Relaxed structures: CuAlSe2

Sheets with different numbers of (001) layers were taken from layered CuAlSe2, stacked as in the bulk. Indices refer to the conventional cell of the ordered crystal (Amm2). Each sheet stands free in vacuum, and its atoms and in-plane lattice relaxed.

A sheet of CuAlSe2 (Amm2), 1 layer, relaxed in rev-vdW-DF2 (VASP):
4
Lattice="3.5358 0 0 0 3.5358 0 0 0 16.1702" pbc="T T F"
Se 1.768 0 6.486
Cu 0 1.768 6.885
Al 1.768 0 8.917
Se 0 1.768 9.667

A sheet of CuAlSe2 (Amm2), 2 layers, relaxed in rev-vdW-DF2 (VASP):
8
Lattice="3.537 0 0 0 3.5419 0 0 0 22.667" pbc="T T F"
Se 1.769 0 6.489
Cu 0 1.771 6.884
Al 1.769 0 8.923
Se 0 1.771 9.661
Se 0 0 12.997
Cu 1.769 1.771 13.343
Al 0 0 15.429
Se 1.769 1.771 16.17

A sheet of CuAlSe2 (Amm2), 3 layers, relaxed in rev-vdW-DF2 (VASP):
12
Lattice="3.5369 0 0 0 3.5435 0 0 0 29.1639" pbc="T T F"
Se 1.768 0 6.48
Cu 0 1.772 6.878
Al 1.768 0 8.914
Se 0 1.772 9.653
Se 0 0 12.993
Cu 1.768 1.772 13.341
Al 0 0 15.429
Se 1.768 1.772 16.161
Se 1.768 0 19.507
Cu 0 1.772 19.847
Al 1.768 0 21.941
Se 0 1.772 22.682
